HgTiN2 (P3m1)

The starting structure is that of InN (P6_3mc), with In replaced by equal parts of Hg and Ti in one ordered arrangement.

We optimised the atoms and lattice with plane-wave PBE in VASP, keeping the symmetry. We then ran the hybrid HSE06 (VASP) and GLLB-SC (GPAW) on the result. For comparison we relaxed it with the machine-learned potential SevenNet-0.

Computing times, on virtual CPUs of a shared server
Method | k-points | One run
PBE (VASP) | 9×9×5 | not given
GLLB-SC (GPAW) | 9×9×5 | 72 s on 2 CPUs
HSE06 (VASP) | 5×5×3 | not given
SevenNet-0 | n/a | under 1 s on 1 CPU
One run is the wall time to compute the 4-atom cell from scratch, at fixed geometry with those k-points, plus any analysis of its bands, orbitals and charges, which differs between methods.

Spin-orbit coupling is left out of the properties listed below, though the crystal holds Hg.

The crystal is trigonal (P3m1). Its primitive cell in POSCAR format:
HgTiN2
1.0
3.4298 0 0
-1.7149 -2.9703 0
0 0 -5.7699
N Ti Hg
2 1 1
Direct
0 0 0.0783
0.3333 0.6667 0.6884
0.3333 0.6667 0.9974
0 0 0.4759

Ti has 4 N at 1.78 to 2.03 Å; Hg has 4 N at 2.29 to 2.33 Å.

Property | Method and value
Band gap (eV) | PBE gives 1.11, HSE06 gives 2.02, GLLB-SC gives 1.86
Formation energy (eV/atom) | PBE gives −0.220, SevenNet-0 gives −0.324
Volume per atom (Å³) | PBE gives 14.70, SevenNet-0 gives 14.89
Bulk modulus (GPa) | PBE gives 125
Harmonic-mean electron mass (m_e) | PBE gives 0.450, GLLB-SC gives 0.449
Shear modulus (GPa) | PBE gives 33
Debye temperature from elasticity (K) | PBE gives 283
Highest TO phonon at Γ (cm⁻¹) | PBE gives 787, SevenNet-0 gives 887

In PBE the gap is nearly direct; the valence edge is mainly N p and Ti d; the conduction edge is mainly N p, N s and Hg s. Local-orbital AM05 in the program SIESTA disagrees on the formation energy, giving −0.515 eV/atom.

At 0 K, PBE finds no imaginary vibration at the zone centre, though SevenNet-0 finds it unstable, with imaginary vibration at the zone centre (down to 73i cm⁻¹).